Relaxed structures: Al4Ti3O12

In Al4Ti3O12, a fraction x of the Ti atoms was replaced by Zr. Every composition used one cell of 19 atoms with 3 of these sites, and the atoms and the lattice relaxed.

Al4ZrTi2O12 (R-3), relaxed in PBEsol (GPAW):
{"group": "R-3", "cell": {"a": 4.89, "c": 26.974}, "sites": [["Al", "6c", 0, 0, 0.1564], ["Al", "6c", 0, 0, 0.2539], ["O", "18f", 0.001, 0.6969, 0.7934], ["O", "18f", 0.0036, 0.346, 0.0464], ["Ti", "6c", 0, 0, 0.4182], ["Zr", "3a", 0, 0, 0]]}

Al4Zr2TiO12 (R-3), relaxed in PBEsol (GPAW):
{"group": "R-3", "cell": {"a": 5.0, "c": 26.492}, "sites": [["Al", "6c", 0, 0, 0.157], ["Al", "6c", 0, 0, 0.2581], ["O", "18f", 0.0018, 0.6523, 0.6239], ["O", "18f", 0.0105, 0.7084, 0.793], ["Ti", "3a", 0, 0, 0], ["Zr", "6c", 0, 0, 0.4158]]}

Al4Zr2TiO12 (R-3), relaxed in r2SCAN (VASP):
{"group": "R-3", "cell": {"a": 4.997, "c": 26.493}, "sites": [["Al", "6c", 0, 0, 0.1573], ["Al", "6c", 0, 0, 0.258], ["O", "18f", 0.0006, 0.3515, 0.3762], ["O", "18f", 0.0136, 0.711, 0.7932], ["Ti", "3a", 0, 0, 0], ["Zr", "6c", 0, 0, 0.4161]]}

Al4Zr3O12 (R-3), relaxed in PBEsol (GPAW):
{"group": "R-3", "cell": {"a": 5.03, "c": 27.246}, "sites": [["Al", "6c", 0, 0, 0.1575], ["Al", "6c", 0, 0, 0.2558], ["O", "18f", 0.0017, 0.323, 0.7121], ["O", "18f", 0.0136, 0.7105, 0.794], ["Zr", "3a", 0, 0, 0], ["Zr", "6c", 0, 0, 0.419]]}

Al4Zr3O12 (R-3), relaxed in r2SCAN (VASP):
{"group": "R-3", "cell": {"a": 5.03, "c": 27.293}, "sites": [["Al", "6c", 0, 0, 0.1578], ["Al", "6c", 0, 0, 0.2556], ["O", "18f", 0.0017, 0.3199, 0.7125], ["O", "18f", 0.017, 0.7133, 0.7943], ["Zr", "3a", 0, 0, 0], ["Zr", "6c", 0, 0, 0.4196]]}
